Relaxed structures: TaW2

In TaW2, every Ta atom was replaced by Ti, Nb or Mo. Each began in the structure of TaW2, and the atoms and the lattice relaxed within its symmetry.

TaW2 (Cmme), relaxed in r2SCAN (our DFT code):
{"group": "Cmme", "cell": {"a": 3.191, "b": 4.564, "c": 13.602}, "sites": [["Ta", "4g", 0, 0.25, 0.4116], ["W", "4g", 0, 0.25, 0.0811], ["W", "4g", 0, 0.25, 0.757]]}

TaW2 (Cmme), relaxed in PBEsol (our DFT code):
{"group": "Cmme", "cell": {"a": 3.175, "b": 4.536, "c": 13.534}, "sites": [["Ta", "4g", 0, 0.25, 0.4119], ["W", "4g", 0, 0.25, 0.0812], ["W", "4g", 0, 0.25, 0.7566]]}

TaW2 (Cmme), relaxed in LAK (VASP):
{"group": "Cmme", "cell": {"a": 3.221, "b": 4.612, "c": 13.699}, "sites": [["Ta", "4g", 0, 0.25, 0.4106], ["W", "4g", 0, 0.25, 0.0806], ["W", "4g", 0, 0.25, 0.7587]]}

TiW2 (Cmme), relaxed in r2SCAN (our DFT code):
{"group": "Cmme", "cell": {"a": 3.159, "b": 4.52, "c": 13.611}, "sites": [["Ti", "4g", 0, 0.25, 0.4091], ["W", "4g", 0, 0.25, 0.0816], ["W", "4g", 0, 0.25, 0.7552]]}

TiW2 (Cmme), relaxed in PBEsol (our DFT code):
{"group": "Cmme", "cell": {"a": 3.138, "b": 4.492, "c": 13.52}, "sites": [["Ti", "4g", 0, 0.25, 0.4097], ["W", "4g", 0, 0.25, 0.082], ["W", "4g", 0, 0.25, 0.7542]]}

TiW2 (Cmme), relaxed in LAK (VASP):
{"group": "Cmme", "cell": {"a": 3.187, "b": 4.554, "c": 13.694}, "sites": [["Ti", "4g", 0, 0.25, 0.4102], ["W", "4g", 0, 0.25, 0.0815], ["W", "4g", 0, 0.25, 0.7562]]}

NbW2 (Cmme), relaxed in r2SCAN (our DFT code):
{"group": "Cmme", "cell": {"a": 3.195, "b": 4.519, "c": 13.722}, "sites": [["Nb", "4g", 0, 0.25, 0.4105], ["W", "4g", 0, 0.25, 0.0807], ["W", "4g", 0, 0.25, 0.758]]}

NbW2 (Cmme), relaxed in PBEsol (our DFT code):
{"group": "Cmme", "cell": {"a": 3.177, "b": 4.498, "c": 13.616}, "sites": [["Nb", "4g", 0, 0.25, 0.4112], ["W", "4g", 0, 0.25, 0.081], ["W", "4g", 0, 0.25, 0.7571]]}

NbW2 (Cmme), relaxed in LAK (VASP):
{"group": "Cmme", "cell": {"a": 3.226, "b": 4.561, "c": 13.899}, "sites": [["Nb", "4g", 0, 0.25, 0.4087], ["W", "4g", 0, 0.25, 0.0799], ["W", "4g", 0, 0.25, 0.7612]]}

MoW2 (Cmme), relaxed in PBEsol (our DFT code):
{"group": "Cmme", "cell": {"a": 3.148, "b": 4.452, "c": 13.33}, "sites": [["Mo", "4g", 0, 0.25, 0.4173], ["W", "4g", 0, 0.25, 0.0837], ["W", "4g", 0, 0.25, 0.7489]]}

MoW2 (Cmme), relaxed in LAK (VASP):
{"group": "Cmme", "cell": {"a": 3.189, "b": 4.509, "c": 13.528}, "sites": [["Mo", "4g", 0, 0.25, 0.416], ["W", "4g", 0, 0.25, 0.0831], ["W", "4g", 0, 0.25, 0.751]]}

MoW2 (Cmme), held on the lattice of TaW2, relaxed in r2SCAN (our DFT code):
{"group": "Cmme", "cell": {"a": 3.191, "b": 4.563, "c": 13.603}, "sites": [["Mo", "4g", 0, 0.25, 0.4167], ["W", "4g", 0, 0.25, 0.0835], ["W", "4g", 0, 0.25, 0.7497]]}

MoW2 (Cmme), held on the lattice of TaW2, relaxed in PBEsol (our DFT code):
{"group": "Cmme", "cell": {"a": 3.175, "b": 4.536, "c": 13.534}, "sites": [["Mo", "4g", 0, 0.25, 0.417], ["W", "4g", 0, 0.25, 0.0836], ["W", "4g", 0, 0.25, 0.7493]]}

MoW2 (Cmme), held on the lattice of TaW2, relaxed in LAK (VASP):
{"group": "Cmme", "cell": {"a": 3.221, "b": 4.612, "c": 13.7}, "sites": [["Mo", "4g", 0, 0.25, 0.4156], ["W", "4g", 0, 0.25, 0.083], ["W", "4g", 0, 0.25, 0.7514]]}
